Relaxed structures: ScNbRuRh

One point defect at a time was put into ScNbRuRh: Ru vacancy; Nb-on-Rh antisite. The perfect cell has 32 atoms. Its lattice was held, and the atoms relaxed.

ScNbRuRh (F-43m), relaxed in GAM (VASP):
{"group": "F-43m", "cell": {"a": 6.407}, "sites": [["Nb", "4b", 0, 0, 0.5], ["Rh", "4c", 0.25, 0.25, 0.25], ["Ru", "4d", 0.25, 0.25, 0.75], ["Sc", "4a", 0, 0, 0]]}

A neutral Ru vacancy in ScNbRuRh (F-43m), 32-atom cell, relaxed in r2SCAN (our DFT code):
{"group": "F-43m", "cell": {"a": 12.718}, "sites": [["Nb", "16e", 0.1237, 0.1237, 0.8763], ["Nb", "16e", 0.1238, 0.1238, 0.3762], ["Rh", "4a", 0, 0, 0], ["Rh", "4b", 0, 0, 0.5], ["Rh", "24g", 0.002, 0.25, 0.25], ["Ru", "4c", 0.25, 0.25, 0.25], ["Ru", "24f", 0, 0, 0.2514], ["Sc", "16e", 0.1253, 0.1253, 0.1253], ["Sc", "16e", 0.1306, 0.1306, 0.6306]]}

A neutral Ru vacancy in ScNbRuRh (F-43m), 32-atom cell, relaxed in PBEsol (our DFT code):
{"group": "F-43m", "cell": {"a": 12.626}, "sites": [["Nb", "16e", 0.1236, 0.1236, 0.3764], ["Nb", "16e", 0.1238, 0.1238, 0.8762], ["Rh", "4a", 0, 0, 0], ["Rh", "4b", 0, 0, 0.5], ["Rh", "24g", 0.0023, 0.25, 0.25], ["Ru", "4c", 0.25, 0.25, 0.25], ["Ru", "24f", 0, 0, 0.2515], ["Sc", "16e", 0.1254, 0.1254, 0.1254], ["Sc", "16e", 0.131, 0.131, 0.631]]}

A neutral Ru vacancy in ScNbRuRh (F-43m), 32-atom cell, relaxed in GAM (VASP):
{"group": "F-43m", "cell": {"a": 12.814}, "sites": [["Nb", "16e", 0.1238, 0.1238, 0.3762], ["Nb", "16e", 0.1263, 0.1263, 0.8737], ["Rh", "4a", 0, 0, 0], ["Rh", "4b", 0, 0, 0.5], ["Rh", "24g", 0.0065, 0.25, 0.25], ["Ru", "4c", 0.25, 0.25, 0.25], ["Ru", "24f", 0, 0, 0.2513], ["Sc", "16e", 0.1241, 0.1241, 0.1241], ["Sc", "16e", 0.1319, 0.1319, 0.6319]]}

A neutral Nb-on-Rh antisite in ScNbRuRh (F-43m), 32-atom cell, relaxed in r2SCAN (our DFT code):
{"group": "F-43m", "cell": {"a": 12.718}, "sites": [["Nb", "4a", 0, 0, 0], ["Nb", "16e", 0.1238, 0.1238, 0.8762], ["Nb", "16e", 0.124, 0.124, 0.376], ["Rh", "4b", 0, 0, 0.5], ["Rh", "24g", 0.001, 0.25, 0.25], ["Ru", "4c", 0.25, 0.25, 0.25], ["Ru", "4d", 0.25, 0.25, 0.75], ["Ru", "24f", 0, 0, 0.2529], ["Sc", "16e", 0.1263, 0.1263, 0.6263], ["Sc", "16e", 0.1265, 0.1265, 0.1265]]}

A neutral Nb-on-Rh antisite in ScNbRuRh (F-43m), 32-atom cell, relaxed in PBEsol (our DFT code):
{"group": "F-43m", "cell": {"a": 12.626}, "sites": [["Nb", "4a", 0, 0, 0], ["Nb", "16e", 0.1239, 0.1239, 0.8761], ["Nb", "16e", 0.1241, 0.1241, 0.3759], ["Rh", "4b", 0, 0, 0.5], ["Rh", "24g", 0.0009, 0.25, 0.25], ["Ru", "4c", 0.25, 0.25, 0.25], ["Ru", "4d", 0.25, 0.25, 0.75], ["Ru", "24f", 0, 0, 0.2528], ["Sc", "16e", 0.1262, 0.1262, 0.6262], ["Sc", "16e", 0.1264, 0.1264, 0.1264]]}

A neutral Nb-on-Rh antisite in ScNbRuRh (F-43m), 32-atom cell, relaxed in GAM (VASP):
{"group": "F-43m", "cell": {"a": 12.814}, "sites": [["Nb", "4a", 0, 0, 0], ["Nb", "16e", 0.124, 0.124, 0.876], ["Nb", "16e", 0.1242, 0.1242, 0.3758], ["Rh", "4b", 0, 0, 0.5], ["Rh", "24g", 0.0008, 0.25, 0.25], ["Ru", "4c", 0.25, 0.25, 0.25], ["Ru", "4d", 0.25, 0.25, 0.75], ["Ru", "24f", 0, 0, 0.2524], ["Sc", "16e", 0.1258, 0.1258, 0.6258], ["Sc", "16e", 0.1264, 0.1264, 0.1264]]}
